Relaxed structures: WGe2

In WGe2, one Ge atom in 18 was replaced by Mg, Cr or Ag. All runs used one cell of 27 atoms, in which the atoms and the lattice relaxed.

Mg substituting for Ge in WGe2 (I4/mmm), 1 in 18, relaxed in r2SCAN:
{"group": "I4mm", "cell": {"a": 9.96, "c": 8.246}, "sites": [["Ge", "2a", 0, 0, 0.9825], ["Ge", "8c", 0.1648, 0.1648, 0.495], ["Ge", "8c", 0.1664, 0.1664, 0.1693], ["Ge", "8d", 0, 0.3294, 0.6726], ["Ge", "8d", 0, 0.3349, 0.9982], ["Mg", "2a", 0, 0, 0.6627], ["W", "2a", 0, 0, 0.3218], ["W", "8c", 0.172, 0.172, 0.8401], ["W", "8d", 0, 0.3353, 0.333]]}

Mg substituting for Ge in WGe2 (I4/mmm), 1 in 18, relaxed in PBEsol:
{"group": "I4mm", "cell": {"a": 9.91, "c": 8.244}, "sites": [["Ge", "2a", 0, 0, 0.9833], ["Ge", "8c", 0.1648, 0.1648, 0.4954], ["Ge", "8c", 0.1664, 0.1664, 0.1689], ["Ge", "8d", 0, 0.3296, 0.6722], ["Ge", "8d", 0, 0.3349, 0.9985], ["Mg", "2a", 0, 0, 0.663], ["W", "2a", 0, 0, 0.3225], ["W", "8c", 0.1718, 0.1718, 0.8399], ["W", "8d", 0, 0.3353, 0.3329]]}

Mg substituting for Ge in WGe2 (I4/mmm), 1 in 18, relaxed in HSE06:
{"group": "I4mm", "cell": {"a": 9.929, "c": 8.233}, "sites": [["Ge", "2a", 0, 0, 0.9833], ["Ge", "8c", 0.165, 0.165, 0.4951], ["Ge", "8c", 0.1664, 0.1664, 0.1692], ["Ge", "8d", 0, 0.3296, 0.6724], ["Ge", "8d", 0, 0.3349, 0.9984], ["Mg", "2a", 0, 0, 0.663], ["W", "2a", 0, 0, 0.3221], ["W", "8c", 0.1718, 0.1718, 0.84], ["W", "8d", 0, 0.3353, 0.333]]}

Cr substituting for Ge in WGe2 (I4/mmm), 1 in 18, spin-polarized, relaxed in r2SCAN:
{"group": "I4mm", "cell": {"a": 9.952, "c": 8.224}, "sites": [["Cr", "2a", 0, 0, 0.6618], ["Ge", "2a", 0, 0, 0.9807], ["Ge", "8c", 0.1625, 0.1625, 0.4981], ["Ge", "8c", 0.1668, 0.1668, 0.1701], ["Ge", "8d", 0, 0.3305, 0.6719], ["Ge", "8d", 0, 0.3342, 0.9974], ["W", "2a", 0, 0, 0.3287], ["W", "8c", 0.1696, 0.1696, 0.8373], ["W", "8d", 0, 0.3344, 0.3324]]}

Cr substituting for Ge in WGe2 (I4/mmm), 1 in 18, spin-polarized, relaxed in PBEsol:
{"group": "I4mm", "cell": {"a": 9.9, "c": 8.204}, "sites": [["Cr", "2a", 0, 0, 0.6628], ["Ge", "2a", 0, 0, 0.9821], ["Ge", "8c", 0.1625, 0.1625, 0.5002], ["Ge", "8c", 0.1668, 0.1668, 0.1703], ["Ge", "8d", 0, 0.3317, 0.6703], ["Ge", "8d", 0, 0.3336, 0.9968], ["W", "2a", 0, 0, 0.3369], ["W", "8c", 0.1676, 0.1676, 0.8349], ["W", "8d", 0, 0.3337, 0.332]]}

Cr substituting for Ge in WGe2 (I4/mmm), 1 in 18, spin-polarized, relaxed in HSE06:
{"group": "I4mm", "cell": {"a": 9.923, "c": 8.223}, "sites": [["Cr", "2a", 0, 0, 0.6619], ["Ge", "2a", 0, 0, 0.9815], ["Ge", "8c", 0.1623, 0.1623, 0.4973], ["Ge", "8c", 0.1669, 0.1669, 0.1696], ["Ge", "8d", 0, 0.33, 0.6723], ["Ge", "8d", 0, 0.3345, 0.9978], ["W", "2a", 0, 0, 0.3244], ["W", "8c", 0.1702, 0.1702, 0.8384], ["W", "8d", 0, 0.3346, 0.3326]]}

Ag substituting for Ge in WGe2 (I4/mmm), 1 in 18, relaxed in r2SCAN:
{"group": "I4mm", "cell": {"a": 9.968, "c": 8.261}, "sites": [["Ag", "2a", 0, 0, 0.6636], ["Ge", "2a", 0, 0, 0.9817], ["Ge", "8c", 0.1631, 0.1631, 0.4968], ["Ge", "8c", 0.1666, 0.1666, 0.1686], ["Ge", "8d", 0, 0.3292, 0.6728], ["Ge", "8d", 0, 0.3348, 0.9978], ["W", "2a", 0, 0, 0.3187], ["W", "8c", 0.1733, 0.1733, 0.8394], ["W", "8d", 0, 0.3347, 0.3336]]}

Ag substituting for Ge in WGe2 (I4/mmm), 1 in 18, relaxed in PBEsol:
{"group": "I4mm", "cell": {"a": 9.916, "c": 8.256}, "sites": [["Ag", "2a", 0, 0, 0.664], ["Ge", "2a", 0, 0, 0.982], ["Ge", "8c", 0.1628, 0.1628, 0.4975], ["Ge", "8c", 0.1666, 0.1666, 0.1682], ["Ge", "8d", 0, 0.3296, 0.6724], ["Ge", "8d", 0, 0.3348, 0.998], ["W", "2a", 0, 0, 0.3196], ["W", "8c", 0.173, 0.173, 0.8391], ["W", "8d", 0, 0.3347, 0.3335]]}

Ag substituting for Ge in WGe2 (I4/mmm), 1 in 18, relaxed in HSE06:
{"group": "I4mm", "cell": {"a": 9.937, "c": 8.251}, "sites": [["Ag", "2a", 0, 0, 0.6638], ["Ge", "2a", 0, 0, 0.9824], ["Ge", "8c", 0.163, 0.163, 0.4968], ["Ge", "8c", 0.1666, 0.1666, 0.1683], ["Ge", "8d", 0, 0.3291, 0.6726], ["Ge", "8d", 0, 0.3349, 0.998], ["W", "2a", 0, 0, 0.3183], ["W", "8c", 0.1732, 0.1732, 0.8394], ["W", "8d", 0, 0.3347, 0.3337]]}
